Relaxed structures from a DFT study of interstitial As in SiO2 (P3221)

They can include metastable forms and reference structures, such as a clean host or a free molecule. Learned potentials proposed many of the starting structures, and made any amorphous part.

A periodic cell (AsO108Si54, charge -1), relaxed in r2SCAN:
163
Lattice="7.3794 -4.2605 -10.8317 0 8.521 -10.8317 7.3794 4.2605 10.8317" pbc="T T T"
O 8.851 5.445 -17.46
O 5.972 3.681 -16.794
Si 6.282 2.23 -16.172
O 7.736 2.317 -15.498
O 7.582 6.039 -15.274
Si 8.857 1.573 -14.611
Si 11.126 6.202 -14.427
Si 6.372 6.161 -14.182
O 8.232 0.235 -13.953
O 5.443 4.8 -13.861
O 10.652 4.769 -13.889
O 9.352 2.511 -13.435
O 11.246 7.3 -13.25
O 6.344 7.454 -13.124
Si 9.665 3.986 -12.848
Si 7.269 -0.138 -12.705
Si 4.558 4.184 -12.669
As 7.745 5.007 -12.342
O 6.419 1.129 -12.19
O 3.716 5.357 -11.953
O 9.215 6.13 -11.863
O 8.156 -0.672 -11.464
O 5.398 3.421 -11.513
O 10.588 3.678 -11.519
O 13.154 7.897 -11.522
O 3.265 7.88 -11.436
Si 6.158 2.127 -10.943
Si 11.111 2.308 -10.869
Si 3.768 6.484 -10.801
Si 13.597 6.512 -10.825
Si 8.858 7.061 -10.623
O 7.56 2.455 -10.225
O 5.252 6.68 -10.205
O 5.184 1.454 -9.835
O 10.074 1.751 -9.759
O 10.241 7.336 -9.834
O 7.706 -2.536 -9.639
O 2.774 6.02 -9.615
O 12.573 6.108 -9.643
O 7.836 6.375 -9.564
Si 3.818 1.875 -9.085
Si 8.626 1.999 -9.107
Si 6.247 -2.293 -8.996
Si 1.301 6.25 -9.01
Si 6.319 6.315 -9.047
Si 11.185 6.43 -8.885
O 6.01 4.83 -8.478
O 8.127 0.619 -8.442
O 10.521 5.02 -8.449
O 3.321 9.072 -8.38
O 8.129 9.157 -8.389
O 13.124 9.104 -8.343
O 4.076 3.075 -8.037
O 8.741 3.131 -7.961
O 1.343 7.403 -7.88
O 6.195 7.419 -7.856
O 6.319 -1.172 -7.835
O 11.412 7.3 -7.546
Si 4.979 4.235 -7.386
Si 9.643 4.289 -7.303
Si 7.255 -0.001 -7.236
Si 2.335 8.497 -7.228
Si 7.181 8.538 -7.233
Si 12.324 8.535 -7.055
O 4.056 5.461 -6.9
O 6.307 1.13 -6.58
O 11.19 1.139 -6.602
O 8.648 5.352 -6.61
O 6.286 9.7 -6.574
O 13.669 5.367 -6.513
O 11.43 9.695 -6.408
O 10.62 3.655 -6.17
O 8.271 -0.565 -6.122
O 0.783 3.587 -6.053
O 5.76 3.645 -6.101
O 3.198 7.792 -6.054
O 8.119 7.881 -6.091
O 3.323 -0.635 -5.951
Si 3.8 6.367 -5.592
Si 11.137 2.293 -5.471
Si 8.628 6.489 -5.463
Si 8.697 -1.974 -5.449
Si 1.308 2.22 -5.379
Si 6.242 2.26 -5.426
Si 3.895 -1.979 -5.226
O 10.109 6.674 -4.871
O 7.697 2.498 -4.779
O 12.6 2.522 -4.819
O 5.154 6.656 -4.765
O 10.125 -1.752 -4.73
O 2.746 2.476 -4.703
O 2.759 5.513 -4.699
O 5.245 -1.685 -4.445
O 5.227 1.8 -4.262
O 10.158 1.816 -4.279
O 7.654 6.021 -4.266
O 5.215 10.275 -4.257
O 12.567 6.08 -4.223
O 10.125 10.238 -4.224
Si 11.067 6.234 -3.655
Si 13.56 1.948 -3.646
Si 3.788 1.992 -3.567
Si 8.7 1.993 -3.62
Si 6.195 6.218 -3.612
Si 8.678 10.51 -3.594
O 13.01 0.56 -3.053
O 8.201 0.609 -2.973
O 5.743 4.819 -2.953
O 10.603 4.826 -3.015
O 8.103 9.141 -2.964
O 3.283 0.602 -2.927
O 6.262 7.347 -2.456
O 10.947 7.35 -2.494
O 13.624 2.998 -2.415
O 3.866 3.096 -2.384
O 8.75 3.084 -2.429
O 8.769 11.621 -2.422
Si 2.34 -0.03 -1.78
Si 12.154 -0.047 -1.824
Si 9.703 4.223 -1.813
Si 4.792 4.267 -1.767
Si 7.196 8.49 -1.799
Si 7.243 0.142 -1.746
O 6.29 1.359 -1.254
O 11.231 1.096 -1.151
O 3.878 5.44 -1.182
O 8.755 5.351 -1.161
O 1.392 1.108 -1.142
O 6.258 9.603 -1.109
O 10.672 3.612 -0.672
O 8.165 7.858 -0.666
O 5.695 3.752 -0.531
O 8.145 -0.141 -0.415
Si 1.322 2.22 0.025
Si 11.165 2.229 0.002
Si 6.248 2.347 0.026
Si 8.669 6.475 -0.006
O 7.691 10.97 0.633
O 12.619 2.443 0.666
O 2.781 2.457 0.666
O 7.688 2.599 0.709
O 10.115 6.668 0.671
O 5.161 6.809 0.679
O 7.628 6.011 1.138
O 5.259 1.746 1.159
O 10.139 1.791 1.169
Si 3.802 1.955 1.817
Si 8.692 2.022 1.838
Si 6.183 6.264 1.8
O 5.678 4.874 2.441
O 10.669 4.829 2.521
O 8.155 9.141 2.491
O 3.856 3.074 2.984
O 6.28 7.37 2.977
O 8.82 3.067 3.063
Si 4.758 4.252 3.613
Si 7.218 8.498 3.641
Si 9.764 4.207 3.706
O 8.805 5.36 4.299
O 5.702 3.67 4.789
Si 6.219 2.285 5.436
O 7.678 2.521 6.081
O 7.649 5.964 6.575

A periodic cell (AsO108Si54, charge -1), relaxed in r2SCAN:
163
Lattice="7.3794 -4.2605 -10.8317 0 8.521 -10.8317 7.3794 4.2605 10.8317" pbc="T T T"
O 8.711 5.475 -17.469
O 5.677 3.615 -16.808
Si 6.237 2.242 -16.195
O 7.697 2.477 -15.551
O 7.633 6.047 -15.124
Si 11.161 6.13 -14.538
Si 6.155 6.333 -14.521
Si 8.7 1.96 -14.392
O 10.602 4.752 -13.912
O 5.613 4.945 -13.915
O 8.189 0.582 -13.734
O 11.281 7.194 -13.337
O 6.273 7.408 -13.31
O 8.766 3.057 -13.204
Si 9.724 4.233 -12.659
Si 4.803 4.278 -12.698
Si 7.229 -0.061 -12.6
O 8.828 5.415 -12.035
O 6.277 1.069 -11.944
O 3.887 5.36 -11.935
O 5.902 3.669 -11.677
O 10.71 3.683 -11.501
O 3.275 7.884 -11.456
O 8.183 7.899 -11.534
O 13.064 7.858 -11.533
O 8.125 -0.695 -11.409
Si 6.26 2.309 -10.893
Si 8.73 6.535 -10.875
Si 3.799 6.509 -10.809
O 7.72 2.449 -10.218
O 5.258 6.772 -10.172
O 10.18 6.79 -10.21
O 10.203 1.834 -9.667
O 5.171 2.087 -9.741
O 7.729 6.014 -9.715
O 12.628 6.027 -9.67
O 7.755 -2.637 -9.615
O 2.788 6.038 -9.638
Si 6.191 -2.567 -9.183
Si 8.736 2.027 -9.039
Si 3.736 2.217 -9.015
Si 1.321 6.275 -9.015
Si 6.293 6.283 -9.033
Si 11.162 6.252 -9.039
O 10.627 4.85 -8.449
O 13.111 8.915 -8.353
O 8.294 9.145 -8.418
As 5.549 -0.54 -8.309
O 8.313 0.643 -8.327
O 5.764 4.926 -8.345
O 3.303 9.157 -8.34
O 8.738 3.169 -7.895
O 1.383 7.42 -7.875
O 6.402 7.412 -7.89
O 11.183 7.294 -7.807
O 3.898 3.202 -7.741
Si 9.696 4.29 -7.253
Si 7.337 8.564 -7.261
Si 4.8 4.392 -7.162
Si 12.105 8.452 -7.152
Si 2.294 8.576 -7.217
O 4.218 -0.815 -7.109
Si 7.314 0.221 -7.108
O 6.382 9.722 -6.684
O 11.228 1.159 -6.564
O 8.78 5.453 -6.616
O 3.816 5.558 -6.634
O 6.633 1.528 -6.456
O 13.688 5.411 -6.549
O 11.169 9.588 -6.547
O 10.629 3.67 -6.088
O 8.228 7.953 -6.057
O 8.189 -0.54 -5.987
O 0.795 3.657 -6.001
O 3.159 7.986 -5.98
O 5.698 3.897 -5.907
Si 3.717 -1.884 -5.526
Si 1.351 2.225 -5.457
Si 8.661 -1.975 -5.427
Si 11.14 2.295 -5.418
Si 3.734 6.595 -5.398
Si 8.721 6.553 -5.428
Si 6.303 2.546 -5.264
O 10.135 -1.805 -4.804
O 5.19 -1.627 -4.84
O 12.587 2.526 -4.756
O 10.178 6.719 -4.767
O 5.208 6.803 -4.787
O 2.742 2.529 -4.684
O 7.683 2.854 -4.495
O 5.213 10.145 -4.385
O 10.094 1.823 -4.28
O 7.685 6.065 -4.287
O 10.253 10.131 -4.26
O 5.248 1.87 -4.249
O 2.775 6.015 -4.231
O 12.637 5.976 -4.192
Si 13.626 1.949 -3.652
Si 8.803 10.47 -3.666
Si 3.791 2.038 -3.57
Si 11.167 6.239 -3.586
Si 6.224 6.287 -3.644
Si 8.708 2.091 -3.507
O 13.058 0.569 -3.03
O 8.117 0.675 -3.011
O 5.729 4.901 -2.98
O 10.648 4.851 -2.952
O 8.217 9.117 -2.974
O 3.357 0.642 -2.905
O 13.73 3.046 -2.467
O 6.273 7.403 -2.484
O 8.861 11.606 -2.5
O 3.867 3.149 -2.393
O 11.232 7.357 -2.423
O 8.884 3.057 -2.226
Si 12.124 -0.104 -1.897
Si 2.372 -0.029 -1.821
Si 7.218 0.018 -1.832
Si 4.826 4.286 -1.785
Si 7.243 8.523 -1.848
Si 9.855 4.23 -1.691
O 11.023 0.962 -1.363
O 1.404 1.099 -1.175
O 6.307 9.651 -1.18
O 6.314 1.159 -1.142
O 3.9 5.434 -1.138
O 8.992 5.373 -0.972
O 10.909 3.546 -0.673
O 8.131 7.863 -0.686
O 5.79 3.676 -0.638
Si 11.202 2.04 -0.167
Si 1.327 2.183 0.02
Si 6.294 2.286 0.018
Si 3.839 6.571 0.006
Si 6.239 10.769 -0.022
Si 8.742 6.586 0.064
O 12.748 1.858 0.252
O 2.789 2.457 0.644
O 7.76 2.497 0.644
O 7.697 11.009 0.633
O 5.289 6.798 0.662
O 10.12 7.107 0.709
O 10.241 1.698 1.077
O 5.276 1.808 1.181
O 7.726 6.054 1.196
Si 3.81 2.013 1.817
Si 8.817 2.022 1.783
Si 6.274 6.278 1.837
O 10.507 5.098 2.309
O 5.731 4.898 2.47
O 8.182 9.166 2.49
O 8.956 3.143 2.903
O 3.849 3.152 2.961
O 6.317 7.394 3.002
Si 9.937 4.242 3.649
Si 4.792 4.276 3.63
Si 7.258 8.528 3.656
O 8.925 5.507 4.133
O 5.71 3.639 4.797
O 10.015 3.619 5.222
Si 6.268 2.237 5.383
O 7.681 2.425 6.095
O 7.667 5.936 6.481

A periodic cell (AsO48Si24, charge +1), relaxed in r2SCAN:
73
Lattice="-4.9196 -8.521 0 -9.8392 0 0 0 0 -10.8317" pbc="T T T"
Si -13.384 -6.375 -10.822
Si -8.245 -6.017 -10.761
Si -6.134 -2.278 -10.792
O -11.802 -6.334 -10.295
O -4.658 -1.911 -10.27
O -6.773 -5.77 -10.197
O -9.49 -1.867 -10.189
O -2.159 -2.497 -9.704
O -7.093 -2.643 -9.572
O -4.446 -6.702 -9.532
O -9.267 -6.244 -9.511
Si -3.612 -2.251 -9.061
Si -5.934 -6.419 -8.952
Si -10.792 -6.484 -8.949
Si -8.535 -2.234 -8.941
O -6.623 -7.784 -8.455
O -4.114 -3.596 -8.337
O -11.214 -7.835 -8.189
O -9.113 -3.486 -8.135
O -8.37 -0.952 -7.988
O -3.573 -1.032 -8.009
O -11.066 -5.251 -7.948
O -5.938 -5.364 -7.743
Si -7.569 -8.432 -7.305
Si -12.372 -8.406 -7.205
Si -10.158 -4.194 -7.127
Si -5.046 -4.159 -7.143
O -13.321 -7.201 -6.711
O -8.517 -7.313 -6.637
O -5.994 -2.993 -6.569
O -11.173 -3.115 -6.492
O -1.73 -0.549 -6.142
O -9.302 -4.919 -5.967
O -4.141 -4.745 -5.944
O -6.714 -0.556 -5.941
Si -3.638 -6.198 -5.455
Si -8.659 -6.283 -5.397
Si -6.139 -1.939 -5.352
Si -1.268 -1.91 -5.417
O -9.583 -1.742 -4.907
O -12.053 -5.984 -4.738
O -7.21 -5.994 -4.738
O -4.711 -1.673 -4.653
O -4.71 -6.844 -4.428
O -9.629 -6.923 -4.258
O -7.153 -2.536 -4.243
O -2.204 -2.246 -4.141
Si -6.111 -6.549 -3.696
Si -8.663 -2.334 -3.723
Si -11.087 -6.634 -3.626
Si -3.678 -2.127 -3.505
O -9.25 -3.728 -3.175
O -11.796 -8.027 -3.142
O -6.652 -7.897 -2.99
O -4.104 -3.544 -2.867
O -5.866 -5.492 -2.506
O -8.683 -1.291 -2.475
O -10.938 -5.564 -2.41
O -3.664 -1.013 -2.301
Si -9.994 -4.359 -1.895
Si -7.718 -0.146 -1.924
Si -4.98 -4.364 -1.801
Si -7.447 -8.52 -1.747
O -13.464 -7.567 -1.082
O -6.058 -3.396 -1.087
O -10.905 -3.286 -1.115
O -8.229 -7.383 -0.853
O -8.842 -4.862 -0.86
O -6.751 -0.927 -0.761
O -3.976 -4.995 -0.686
O -1.52 -0.725 -0.74
As -10.494 -7.871 -0.382
Si -10.937 -2.102 -0.022

A periodic cell (AsO48Si24, charge +1), relaxed in r2SCAN:
73
Lattice="-4.9196 -8.521 0 -9.8392 0 0 0 0 -10.8317" pbc="T T T"
Si -3.739 -6.285 -10.816
Si -10.988 -2.003 -10.745
O -4.553 -1.813 -10.308
O -12.107 -5.952 -10.241
O -7.181 -5.863 -10.092
O -9.514 -1.8 -10.132
O -9.63 -6.794 -9.796
O -7.03 -2.481 -9.671
O -4.733 -6.631 -9.595
O -2.114 -2.607 -9.604
Si -11.07 -6.519 -9.134
Si -3.617 -2.346 -9.099
Si -8.481 -2.296 -8.989
Si -6.191 -6.408 -8.936
O -11.62 -7.909 -8.534
O -4.235 -3.715 -8.527
O -8.966 -3.701 -8.352
O -6.737 -7.803 -8.341
O -10.924 -5.452 -7.927
O -3.553 -1.264 -7.907
O -8.413 -1.202 -7.792
O -6.116 -5.321 -7.722
Si -12.46 -8.467 -7.279
Si -9.929 -4.386 -7.252
Si -5.085 -4.17 -7.235
Si -2.639 -0.125 -7.244
O -13.4 -7.31 -6.661
O -5.883 -2.846 -6.672
O -8.634 -7.718 -6.475
O -10.819 -3.28 -6.5
O -8.97 -5.164 -6.176
O -1.585 -0.73 -6.179
O -4.06 -4.775 -6.136
O -6.503 -0.381 -6.097
Si -3.572 -6.177 -5.511
Si -10.879 -2.062 -5.451
Si -5.878 -1.719 -5.49
Si -8.668 -6.55 -5.4
O -9.393 -1.763 -4.876
O -11.971 -5.955 -4.832
O -4.429 -1.587 -4.821
O -7.147 -6.457 -4.749
As -6.947 -4.282 -4.605
O -4.549 -6.721 -4.32
O -2.027 -2.454 -4.227
O -6.877 -2.196 -4.224
O -9.621 -6.805 -4.149
Si -5.97 -6.663 -3.625
Si -11.094 -6.467 -3.574
Si -8.49 -2.26 -3.63
Si -3.484 -2.145 -3.619
O -4.119 -3.496 -2.991
O -11.694 -7.812 -2.946
O -9.199 -3.54 -2.946
O -6.104 -5.196 -2.806
O -6.278 -7.91 -2.707
O -3.408 -1.022 -2.466
O -11.036 -5.336 -2.429
O -8.462 -1.186 -2.426
Si -5.093 -4.178 -1.911
Si -10.099 -4.189 -1.788
Si -7.594 -0.012 -1.759
Si -7.422 -8.467 -1.682
O -8.333 -7.233 -1.208
O -6.069 -3.112 -1.221
O -11.02 -3.039 -1.146
O -13.521 -7.514 -1.026
O -4.289 -5.019 -0.83
O -6.556 -0.599 -0.669
O -9.141 -4.804 -0.642
O -1.728 -0.586 -0.429
Si -8.573 -6.172 -0.011
Si -6.06 -1.992 -0.034

A periodic cell (AsO48Si24, charge +3), relaxed in r2SCAN:
73
Lattice="-4.9196 -8.521 0 -9.8392 0 0 0 0 -10.8317" pbc="T T T"
Si -13.313 -6.11 -10.793
Si -1.393 -2.316 -10.768
O -9.71 -1.742 -10.37
O -7.077 -6.12 -10.283
O -4.591 -1.863 -10.156
O -4.666 -6.914 -9.966
O -11.979 -5.871 -9.992
O -7.194 -2.337 -9.86
O -9.552 -6.82 -9.676
O -2.224 -2.673 -9.485
Si -6.094 -6.632 -9.111
Si -8.607 -2.216 -9.134
Si -10.938 -6.53 -8.907
Si -3.708 -2.337 -8.887
O -6.554 -8.076 -8.564
O -9.111 -3.619 -8.551
O -11.562 -7.915 -8.389
O -4.283 -3.68 -8.249
O -8.626 -1.061 -8.029
O -5.971 -5.575 -7.922
O -3.588 -1.158 -7.814
O -10.759 -5.472 -7.714
Si -7.635 -0.017 -7.275
Si -2.563 -0.026 -7.301
Si -9.836 -4.245 -7.219
Si -5.231 -4.365 -7.137
O -8.313 -7.281 -6.761
O -13.473 -7.384 -6.625
O -10.727 -3.087 -6.553
O -6.282 -3.3 -6.523
O -8.774 -4.792 -6.116
O -6.765 -0.744 -6.137
O -1.634 -0.589 -6.11
O -4.344 -4.954 -5.929
Si -8.394 -6.252 -5.53
Si -3.646 -6.312 -5.42
Si -6.211 -2.083 -5.447
Si -10.951 -1.954 -5.44
O -4.684 -1.899 -4.965
O -11.987 -6 -4.916
O -6.998 -6.251 -4.701
O -9.577 -1.594 -4.651
O -9.489 -6.75 -4.459
O -2.164 -2.501 -4.342
O -4.494 -6.905 -4.146
O -7.106 -2.374 -4.101
Si -10.931 -6.511 -3.827
Si -3.66 -2.314 -3.802
Si -5.952 -6.589 -3.554
Si -8.588 -2.167 -3.538
O -11.429 -7.942 -3.214
O -4.115 -3.645 -3.022
O -9.158 -3.465 -2.816
O -3.661 -1.073 -2.726
O -6.354 -7.976 -2.627
O -10.862 -5.499 -2.569
O -5.914 -5.466 -2.405
O -8.502 -0.958 -2.29
Si -12.132 -8.45 -1.907
Si -2.804 -0.077 -1.873
Si -10.048 -4.35 -1.811
Si -5.02 -4.245 -1.841
O -8.556 -7.44 -1.194
O -5.985 -3.135 -1.2
O -13.084 -7.305 -1.143
O -11.149 -3.398 -1.086
As -0.032 -0.015 -0.936
O -6.302 -0.581 -0.792
O -9.085 -4.934 -0.664
O -4.041 -4.805 -0.661
O -1.893 -0.901 -0.707
Si -6.008 -2.003 -0.058
Si -8.577 -6.308 -0.011

A periodic cell (AsO108Si54, charge +3), relaxed in r2SCAN:
163
Lattice="7.3794 -4.2605 -10.8317 0 8.521 -10.8317 7.3794 4.2605 10.8317" pbc="T T T"
O 8.702 5.399 -17.316
O 5.777 3.65 -16.871
Si 6.271 2.243 -16.248
O 7.726 2.482 -15.598
O 7.71 6.21 -14.917
Si 8.728 1.972 -14.436
Si 11.183 6.239 -14.446
Si 6.222 6.347 -14.358
O 8.198 0.587 -13.803
O 10.662 4.843 -13.83
O 5.687 5.058 -13.603
O 8.794 3.089 -13.266
O 11.22 7.34 -13.259
O 6.267 7.609 -13.128
Si 7.223 -0.008 -12.663
Si 9.741 4.236 -12.65
Si 4.766 4.176 -12.6
O 6.297 1.136 -12.012
O 8.81 5.407 -12.023
O 3.693 5.189 -11.903
O 8.413 7.941 -11.566
O 8.153 -0.63 -11.487
O 3.07 7.669 -11.543
O 13.11 7.9 -11.47
O 5.718 3.612 -11.443
O 10.658 3.671 -11.448
Si 8.789 6.512 -10.863
Si 8.644 -1.991 -10.821
Si 6.259 2.218 -10.814
Si 3.574 6.264 -10.76
O 5.09 6.845 -10.345
O 7.722 2.472 -10.196
O 10.176 6.755 -10.124
O 7.588 6.138 -9.843
O 10.186 1.749 -9.653
O 7.703 -2.494 -9.624
O 5.265 1.726 -9.641
O 12.653 6.032 -9.63
O 2.727 5.96 -9.486
Si 6.184 6.309 -9.112
Si 6.222 -2.262 -9.011
Si 3.79 1.974 -9.036
Si 8.719 1.975 -9.022
Si 11.2 6.251 -8.974
Si 1.215 6.235 -8.917
O 5.589 4.947 -8.523
O 8.182 0.591 -8.384
O 10.655 4.851 -8.405
O 3.18 9.13 -8.384
O 8.163 9.117 -8.424
O 13.094 9.121 -8.397
O 6.211 7.452 -7.999
O 3.832 3.114 -7.884
O 8.771 3.098 -7.859
O 6.278 -1.147 -7.84
O 1.305 7.386 -7.799
O 11.248 7.364 -7.8
Si 4.743 4.289 -7.276
Si 7.19 8.525 -7.269
Si 7.226 0.002 -7.223
Si 9.714 4.25 -7.24
Si 2.258 8.53 -7.166
Si 12.203 8.516 -7.194
O 11.262 1.161 -6.671
O 6.225 9.673 -6.683
O 6.294 1.156 -6.582
O 3.831 5.431 -6.608
O 8.763 5.403 -6.631
O 13.687 5.373 -6.566
O 11.325 9.706 -6.538
O 5.721 3.682 -6.135
O 10.679 3.67 -6.084
O 8.085 7.871 -6.103
O 3.315 -0.552 -5.983
O 8.153 -0.599 -6.035
O 0.815 3.617 -5.972
O 3.236 7.916 -6.045
Si 6.265 2.318 -5.468
Si 11.235 2.28 -5.497
Si 8.688 6.512 -5.46
Si 3.813 -1.961 -5.39
Si 8.693 -1.953 -5.361
Si 1.305 2.21 -5.36
Si 3.784 6.531 -5.419
O 7.736 2.581 -4.857
O 10.173 -1.755 -4.771
O 12.694 2.476 -4.847
O 5.26 6.775 -4.817
O 10.151 6.775 -4.829
O 5.223 -1.637 -4.643
O 2.761 2.348 -4.647
O 10.232 1.806 -4.317
O 7.715 6.005 -4.275
O 12.625 5.988 -4.283
O 5.26 10.279 -4.271
O 5.308 1.821 -4.223
O 2.815 5.996 -4.241
O 10.188 10.28 -4.239
Si 8.777 2.093 -3.734
Si 11.156 6.227 -3.684
Si 8.675 10.468 -3.725
Si 3.865 2.035 -3.554
Si 13.61 1.969 -3.616
Si 6.257 6.275 -3.647
O 8.259 0.647 -3.156
O 13.061 0.6 -2.979
O 5.715 4.886 -3.01
O 10.613 4.858 -3.032
O 8.186 9.153 -2.963
O 3.495 0.611 -2.653
O 8.675 11.721 -2.667
O 8.772 3.096 -2.468
O 13.668 3.104 -2.467
O 11.27 7.348 -2.522
O 6.323 7.372 -2.463
O 3.915 3.106 -2.36
Si 2.141 -0.02 -1.862
Si 7.567 0.098 -1.869
Si 12.152 -0.021 -1.798
Si 4.813 4.337 -1.804
Si 9.711 4.264 -1.834
Si 7.245 8.516 -1.804
O 1.31 1.115 -1.153
O 11.206 1.119 -1.159
O 8.773 5.404 -1.192
O 6.314 9.661 -1.157
O 6.581 1.232 -1.117
O 3.878 5.447 -1.146
As 4.911 0.032 -0.968
O 10.64 3.637 -0.671
O 8.204 7.911 -0.652
O 5.786 3.722 -0.641
Si 11.172 2.263 -0.017
Si 8.727 6.52 -0.02
Si 3.808 6.558 0.037
Si 6.244 10.776 0.009
Si 6.339 2.433 0.081
O 2.778 2.424 0.563
O 12.632 2.495 0.626
O 10.201 6.743 0.601
O 7.726 10.996 0.645
O 5.27 6.79 0.672
O 7.708 2.631 0.821
O 5.162 1.616 0.92
O 10.165 1.77 1.155
O 7.739 6.029 1.159
Si 3.735 1.96 1.774
Si 6.284 6.247 1.808
Si 8.767 1.998 1.897
O 5.777 4.817 2.371
O 10.63 4.861 2.448
O 8.126 9.084 2.494
O 3.943 3.089 2.875
O 8.857 3.04 3.111
O 6.332 7.277 3.053
Si 4.829 4.267 3.556
Si 9.745 4.269 3.659
Si 7.232 8.453 3.685
O 8.782 5.401 4.272
O 5.713 3.65 4.754
Si 6.211 2.241 5.35
O 7.718 2.39 5.903
O 7.713 5.938 6.642

A periodic cell (AsO108Si54, charge +3), relaxed in r2SCAN:
163
Lattice="7.3794 -4.2605 -10.8317 0 8.521 -10.8317 7.3794 4.2605 10.8317" pbc="T T T"
As 7.407 4.251 -20.698
O 8.776 5.459 -17.395
O 5.826 3.67 -17.023
Si 6.252 2.293 -16.265
O 7.728 2.57 -15.688
O 7.699 6.037 -15.062
Si 8.686 2.048 -14.488
Si 11.199 6.234 -14.357
Si 6.224 6.262 -14.447
O 8.077 0.662 -13.936
O 5.683 4.867 -13.848
O 10.637 4.858 -13.75
O 8.73 3.118 -13.283
O 6.243 7.375 -13.276
O 11.369 7.289 -13.103
Si 7.186 0.077 -12.739
Si 4.749 4.266 -12.673
Si 9.65 4.26 -12.611
O 6.273 1.176 -12.019
O 3.817 5.435 -12.048
O 8.7 5.419 -12.018
O 8.239 -0.512 -11.634
O 5.668 3.668 -11.485
O 8.106 7.92 -11.47
O 10.557 3.663 -11.409
O 3.121 7.866 -11.362
O 13.261 7.836 -11.284
Si 6.192 2.288 -10.839
Si 11.104 2.269 -10.805
Si 3.761 6.477 -10.83
Si 8.61 6.525 -10.845
O 7.645 2.504 -10.173
O 5.181 6.742 -10.157
O 10.077 6.756 -10.196
O 12.45 5.756 -9.808
O 7.588 -2.219 -9.743
O 5.181 1.742 -9.702
O 10.097 1.718 -9.665
O 2.744 5.905 -9.679
O 7.641 6.01 -9.663
Si 11.059 6.182 -9.071
Si 6.138 -1.941 -8.955
Si 3.729 1.984 -9.042
Si 8.648 1.986 -9.018
Si 6.194 6.234 -8.996
Si 1.366 6.068 -8.932
O 13.312 9.189 -8.555
O 3.138 9.186 -8.488
O 8.093 0.592 -8.387
O 5.676 4.844 -8.368
O 8.112 9.125 -8.377
O 10.572 4.872 -8.316
O 11.397 7.408 -8.061
O 1.252 7.524 -8.108
O 3.827 3.057 -7.84
O 8.737 3.06 -7.816
O 6.235 7.363 -7.844
O 6.281 -1.102 -7.645
Si 12.241 8.521 -7.308
Si 2.293 8.585 -7.259
Si 4.735 4.224 -7.21
Si 9.649 4.214 -7.159
Si 7.175 8.509 -7.21
Si 7.271 0.088 -7.091
O 11.388 9.75 -6.756
O 11.176 1.13 -6.552
O 3.742 5.362 -6.627
O 8.707 5.378 -6.58
O 13.653 5.399 -6.569
O 6.245 9.664 -6.572
O 6.3 1.207 -6.495
O 3.18 7.823 -6.186
O 3.252 -0.612 -6.103
O 8.118 7.888 -6.052
O 8.249 -0.556 -5.99
O 10.613 3.623 -6
O 5.643 3.684 -5.988
O 0.683 3.585 -5.893
Si 3.822 -1.982 -5.493
Si 3.752 6.484 -5.467
Si 11.13 2.229 -5.368
Si 8.657 6.504 -5.425
Si 8.734 -1.957 -5.345
Si 1.305 2.202 -5.346
Si 6.212 2.329 -5.332
O 5.228 6.734 -4.872
O 5.259 -1.751 -4.815
O 7.694 2.561 -4.754
O 10.133 6.769 -4.824
O 10.18 -1.737 -4.661
O 12.612 2.388 -4.732
O 2.777 2.459 -4.75
O 10.181 10.241 -4.365
O 7.68 5.962 -4.26
O 2.777 6.061 -4.257
O 12.605 6.135 -4.272
O 10.142 1.745 -4.184
O 5.26 10.268 -4.2
O 5.24 1.802 -4.146
Si 6.198 6.2 -3.685
Si 8.739 10.479 -3.671
Si 8.665 2.011 -3.587
Si 13.634 1.956 -3.567
Si 11.122 6.291 -3.639
Si 3.762 2.028 -3.549
O 8.117 0.625 -2.97
O 5.621 4.845 -3.037
O 10.613 4.893 -3.008
O 8.252 9.079 -3.023
O 3.216 0.668 -2.855
O 13.195 0.582 -2.816
O 6.297 7.317 -2.519
O 11.166 7.393 -2.459
O 8.785 11.591 -2.464
O 3.745 3.141 -2.379
O 8.717 3.13 -2.425
O 13.664 3.113 -2.433
Si 7.274 8.433 -1.923
Si 2.292 -0.043 -1.771
Si 7.172 0.012 -1.81
Si 4.731 4.291 -1.807
Si 9.656 4.297 -1.846
Si 12.231 -0.014 -1.697
O 6.288 9.622 -1.367
O 6.235 1.162 -1.181
O 3.819 5.453 -1.172
O 8.741 5.451 -1.193
O 1.288 1.05 -0.963
O 11.372 1.106 -0.965
O 10.586 3.649 -0.688
O 5.69 3.683 -0.656
O 8.1 7.923 -0.631
Si 1.383 2.452 -0.09
Si 6.105 10.468 -0.067
Si 6.206 2.291 -0.028
Si 8.652 6.53 0.002
Si 11.067 2.328 0.054
O 7.658 2.504 0.631
O 2.763 2.627 0.656
O 5.178 6.77 0.684
O 10.1 6.799 0.654
O 12.476 2.728 0.778
O 7.539 10.735 0.766
O 5.199 1.79 1.142
O 10.091 1.771 1.194
O 7.647 6.016 1.157
Si 8.616 1.998 1.826
Si 3.775 2.058 1.807
Si 6.195 6.235 1.821
O 10.566 4.848 2.395
O 5.679 4.858 2.478
O 8.26 9.054 2.667
O 3.825 3.092 3.031
O 8.688 3.11 2.995
O 6.28 7.358 2.99
Si 9.648 4.258 3.594
Si 4.758 4.258 3.662
Si 7.185 8.441 3.74
O 8.736 5.404 4.27
O 5.687 3.652 4.836
Si 6.227 2.255 5.434
O 7.703 2.478 6.043
O 7.728 5.931 6.682
